Relaxed structures: La2NbO5

In La2NbO5, one O atom in 20 (next to 4 La) was replaced by F, S or As. All runs used one cell of 32 atoms, in which the atoms and the lattice relaxed.

La2NbO5 (I4/m), relaxed in PBEsol:
{"group": "I4/m", "cell": {"a": 8.919, "c": 6.119}, "sites": [["La", "8h", 0.1119, 0.6748, 0], ["Nb", "4e", 0, 0, 0.2743], ["O", "4d", 0, 0.5, 0.25], ["O", "16i", 0.0937, 0.1918, 0.2263]]}

F substituting for O (next to 4 La) in La2NbO5 (I4/m), 1 in 20, relaxed in PBEsol:
{"group": "P-4", "cell": {"a": 8.914, "c": 6.116}, "sites": [["F", "1a", 0, 0, 0], ["La", "4h", 0.1193, 0.8167, 0.2635], ["La", "4h", 0.3253, 0.388, 0.247], ["Nb", "2g", 0, 0.5, 0.5172], ["Nb", "2g", 0, 0.5, 0.9876], ["O", "1b", 0, 0, 0.5], ["O", "1c", 0.5, 0.5, 0], ["O", "1d", 0.5, 0.5, 0.5], ["O", "4h", 0.0913, 0.3027, 0.0148], ["O", "4h", 0.0953, 0.307, 0.476], ["O", "4h", 0.1927, 0.5969, 0.4822], ["O", "4h", 0.1946, 0.5924, 0.0272]]}

F substituting for O (next to 4 La) in La2NbO5 (I4/m), 1 in 20, relaxed in r2SCAN:
{"group": "P-4", "cell": {"a": 8.994, "c": 6.166}, "sites": [["F", "1a", 0, 0, 0], ["La", "4h", 0.1201, 0.8171, 0.2638], ["La", "4h", 0.3257, 0.3875, 0.2469], ["Nb", "2g", 0, 0.5, 0.5171], ["Nb", "2g", 0, 0.5, 0.9872], ["O", "1b", 0, 0, 0.5], ["O", "1c", 0.5, 0.5, 0], ["O", "1d", 0.5, 0.5, 0.5], ["O", "4h", 0.0908, 0.3037, 0.0129], ["O", "4h", 0.0952, 0.3084, 0.4761], ["O", "4h", 0.1913, 0.597, 0.4837], ["O", "4h", 0.1934, 0.5918, 0.0273]]}

S substituting for O (next to 4 La) in La2NbO5 (I4/m), 1 in 20, relaxed in PBEsol:
{"group": "P-4", "cell": {"a": 9.051, "c": 6.283}, "sites": [["La", "4h", 0.1371, 0.8202, 0.3002], ["La", "4h", 0.3248, 0.3882, 0.2343], ["Nb", "2g", 0, 0.5, 0.5321], ["Nb", "2g", 0, 0.5, 0.9783], ["O", "1b", 0, 0, 0.5], ["O", "1c", 0.5, 0.5, 0], ["O", "1d", 0.5, 0.5, 0.5], ["O", "4h", 0.0922, 0.3235, 0.4217], ["O", "4h", 0.1243, 0.333, 0.9254], ["O", "4h", 0.1739, 0.5985, 0.084], ["O", "4h", 0.1857, 0.6055, 0.5496], ["S", "1a", 0, 0, 0]]}

S substituting for O (next to 4 La) in La2NbO5 (I4/m), 1 in 20, relaxed in r2SCAN:
{"group": "P-4", "cell": {"a": 9.122, "c": 6.358}, "sites": [["La", "4h", 0.1381, 0.8204, 0.3019], ["La", "4h", 0.3254, 0.3864, 0.2324], ["Nb", "2g", 0, 0.5, 0.5347], ["Nb", "2g", 0, 0.5, 0.9753], ["O", "1b", 0, 0, 0.5], ["O", "1c", 0.5, 0.5, 0], ["O", "1d", 0.5, 0.5, 0.5], ["O", "4h", 0.0928, 0.327, 0.4186], ["O", "4h", 0.1269, 0.3369, 0.9171], ["O", "4h", 0.1697, 0.5984, 0.0882], ["O", "4h", 0.1822, 0.609, 0.5587], ["S", "1a", 0, 0, 0]]}

S substituting for O (next to 4 La) in La2NbO5 (I4/m), 1 in 20, relaxed in HSE06:
{"group": "P-4", "cell": {"a": 9.095, "c": 6.356}, "sites": [["La", "4h", 0.1382, 0.8208, 0.3015], ["La", "4h", 0.3253, 0.3866, 0.2331], ["Nb", "2g", 0, 0.5, 0.5352], ["Nb", "2g", 0, 0.5, 0.9754], ["O", "1b", 0, 0, 0.5], ["O", "1c", 0.5, 0.5, 0], ["O", "1d", 0.5, 0.5, 0.5], ["O", "4h", 0.0935, 0.3276, 0.4214], ["O", "4h", 0.1265, 0.3367, 0.9197], ["O", "4h", 0.1682, 0.5977, 0.0908], ["O", "4h", 0.181, 0.6098, 0.5609], ["S", "1a", 0, 0, 0]]}

As substituting for O (next to 4 La) in La2NbO5 (I4/m), 1 in 20, relaxed in PBEsol:
{"group": "P-4", "cell": {"a": 9.051, "c": 6.164}, "sites": [["As", "1a", 0, 0, 0], ["La", "4h", 0.134, 0.8153, 0.2978], ["La", "4h", 0.3305, 0.3905, 0.2425], ["Nb", "2g", 0, 0.5, 0.0191], ["Nb", "2g", 0, 0.5, 0.5561], ["O", "1b", 0, 0, 0.5], ["O", "1c", 0.5, 0.5, 0], ["O", "1d", 0.5, 0.5, 0.5], ["O", "4h", 0.0702, 0.3608, 0.2906], ["O", "4h", 0.0826, 0.3624, 0.7918], ["O", "4h", 0.1908, 0.5992, 0.5218], ["O", "4h", 0.1929, 0.6, 0.0446]]}

As substituting for O (next to 4 La) in La2NbO5 (I4/m), 1 in 20, relaxed in r2SCAN:
{"group": "P-4", "cell": {"a": 9.118, "c": 6.224}, "sites": [["As", "1a", 0, 0, 0], ["La", "4h", 0.1339, 0.8157, 0.297], ["La", "4h", 0.3311, 0.3891, 0.2419], ["Nb", "2g", 0, 0.5, 0.0186], ["Nb", "2g", 0, 0.5, 0.5581], ["O", "1b", 0, 0, 0.5], ["O", "1c", 0.5, 0.5, 0], ["O", "1d", 0.5, 0.5, 0.5], ["O", "4h", 0.0706, 0.3622, 0.2929], ["O", "4h", 0.0838, 0.3639, 0.7928], ["O", "4h", 0.1886, 0.6007, 0.5248], ["O", "4h", 0.1912, 0.5999, 0.0451]]}
